Relaxed structures: RhPt2Zn

In RhPt2Zn, one Rh atom in 8 was replaced by Fe, Co or Ni. All runs used one cell of 32 atoms, in which the atoms and the lattice relaxed.

RhPt2Zn (Cmmm), relaxed in PBEsol:
{"group": "Cmmm", "cell": {"a": 5.478, "b": 7.556, "c": 2.732}, "sites": [["Pt", "4f", 0.25, 0.25, 0.5], ["Rh", "2a", 0, 0, 0], ["Zn", "2b", 0, 0.5, 0]]}

RhPt2Zn (Cmmm), relaxed in HSE06:
{"group": "Cmmm", "cell": {"a": 5.514, "b": 7.567, "c": 2.737}, "sites": [["Pt", "4f", 0.25, 0.25, 0.5], ["Rh", "2a", 0, 0, 0], ["Zn", "2b", 0, 0.5, 0]]}

RhPt2Zn (Cmmm), relaxed in HSEsol:
{"group": "Cmmm", "cell": {"a": 5.468, "b": 7.501, "c": 2.714}, "sites": [["Pt", "4f", 0.25, 0.25, 0.5], ["Rh", "2a", 0, 0, 0], ["Zn", "2b", 0, 0.5, 0]]}

Fe substituting for Rh in RhPt2Zn (Cmmm), 1 in 8, spin-polarized, relaxed in r2SCAN:
{"group": "Fmmm", "cell": {"a": 11.009, "b": 11.056, "c": 15.075}, "sites": [["Fe", "4a", 0, 0, 0], ["Pt", "32p", 0.1235, 0.1251, 0.1224], ["Pt", "32p", 0.126, 0.1248, 0.3742], ["Rh", "4b", 0, 0, 0.5], ["Rh", "8c", 0, 0.25, 0.25], ["Rh", "8f", 0.25, 0.25, 0.25], ["Rh", "8g", 0.2483, 0, 0.5], ["Zn", "8d", 0.25, 0, 0.25], ["Zn", "8e", 0.25, 0.25, 0], ["Zn", "8h", 0, 0.2441, 0.5], ["Zn", "8i", 0, 0, 0.249]]}

Fe substituting for Rh in RhPt2Zn (Cmmm), 1 in 8, spin-polarized, relaxed in PBEsol:
{"group": "Fmmm", "cell": {"a": 10.934, "b": 10.979, "c": 15.022}, "sites": [["Fe", "4a", 0, 0, 0], ["Pt", "32p", 0.1235, 0.1249, 0.1226], ["Pt", "32p", 0.1259, 0.1249, 0.3743], ["Rh", "4b", 0, 0, 0.5], ["Rh", "8c", 0, 0.25, 0.25], ["Rh", "8f", 0.25, 0.25, 0.25], ["Rh", "8g", 0.2488, 0, 0.5], ["Zn", "8d", 0.25, 0, 0.25], ["Zn", "8e", 0.25, 0.25, 0], ["Zn", "8h", 0, 0.2457, 0.5], ["Zn", "8i", 0, 0, 0.2493]]}

Co substituting for Rh in RhPt2Zn (Cmmm), 1 in 8, spin-polarized, relaxed in PBEsol:
{"group": "Fmmm", "cell": {"a": 10.918, "b": 10.962, "c": 15.026}, "sites": [["Co", "4a", 0, 0, 0], ["Pt", "32p", 0.1235, 0.1243, 0.1229], ["Pt", "32p", 0.1257, 0.1251, 0.3747], ["Rh", "4b", 0, 0, 0.5], ["Rh", "8c", 0, 0.25, 0.25], ["Rh", "8f", 0.25, 0.25, 0.25], ["Rh", "8g", 0.2492, 0, 0.5], ["Zn", "8d", 0.25, 0, 0.25], ["Zn", "8e", 0.25, 0.25, 0], ["Zn", "8h", 0, 0.249, 0.5], ["Zn", "8i", 0, 0, 0.2497]]}

Ni substituting for Rh in RhPt2Zn (Cmmm), 1 in 8, relaxed in r2SCAN:
{"group": "Fmmm", "cell": {"a": 10.986, "b": 11.039, "c": 15.05}, "sites": [["Ni", "4a", 0, 0, 0], ["Pt", "32p", 0.1236, 0.1242, 0.1225], ["Pt", "32p", 0.1258, 0.1251, 0.3743], ["Rh", "4b", 0, 0, 0.5], ["Rh", "8c", 0, 0.25, 0.25], ["Rh", "8f", 0.25, 0.25, 0.25], ["Rh", "8g", 0.2468, 0, 0.5], ["Zn", "8d", 0.25, 0, 0.25], ["Zn", "8e", 0.25, 0.25, 0], ["Zn", "8h", 0, 0.249, 0.5], ["Zn", "8i", 0, 0, 0.2492]]}

Ni substituting for Rh in RhPt2Zn (Cmmm), 1 in 8, relaxed in PBEsol:
{"group": "Fmmm", "cell": {"a": 10.919, "b": 10.975, "c": 14.999}, "sites": [["Ni", "4a", 0, 0, 0], ["Pt", "32p", 0.1238, 0.1242, 0.1228], ["Pt", "32p", 0.1257, 0.1251, 0.3744], ["Rh", "4b", 0, 0, 0.5], ["Rh", "8c", 0, 0.25, 0.25], ["Rh", "8f", 0.25, 0.25, 0.25], ["Rh", "8g", 0.2472, 0, 0.5], ["Zn", "8d", 0.25, 0, 0.25], ["Zn", "8e", 0.25, 0.25, 0], ["Zn", "8h", 0, 0.2493, 0.5], ["Zn", "8i", 0, 0, 0.2493]]}

Ni substituting for Rh in RhPt2Zn (Cmmm), 1 in 8, relaxed in HSE06:
{"group": "Fmmm", "cell": {"a": 10.948, "b": 11.039, "c": 15.027}, "sites": [["Ni", "4a", 0, 0, 0], ["Pt", "32p", 0.1239, 0.1241, 0.1227], ["Pt", "32p", 0.1259, 0.1254, 0.3742], ["Rh", "4b", 0, 0, 0.5], ["Rh", "8c", 0, 0.25, 0.25], ["Rh", "8f", 0.25, 0.25, 0.25], ["Rh", "8g", 0.2449, 0, 0.5], ["Zn", "8d", 0.25, 0, 0.25], ["Zn", "8e", 0.25, 0.25, 0], ["Zn", "8h", 0, 0.2494, 0.5], ["Zn", "8i", 0, 0, 0.2491]]}

Ni substituting for Rh in RhPt2Zn (Cmmm), 1 in 8, relaxed in HSEsol:
{"group": "Fmmm", "cell": {"a": 10.857, "b": 10.95, "c": 14.892}, "sites": [["Ni", "4a", 0, 0, 0], ["Pt", "32p", 0.1239, 0.1241, 0.1226], ["Pt", "32p", 0.1259, 0.1254, 0.3742], ["Rh", "4b", 0, 0, 0.5], ["Rh", "8c", 0, 0.25, 0.25], ["Rh", "8f", 0.25, 0.25, 0.25], ["Rh", "8g", 0.2452, 0, 0.5], ["Zn", "8d", 0.25, 0, 0.25], ["Zn", "8e", 0.25, 0.25, 0], ["Zn", "8h", 0, 0.2494, 0.5], ["Zn", "8i", 0, 0, 0.2491]]}
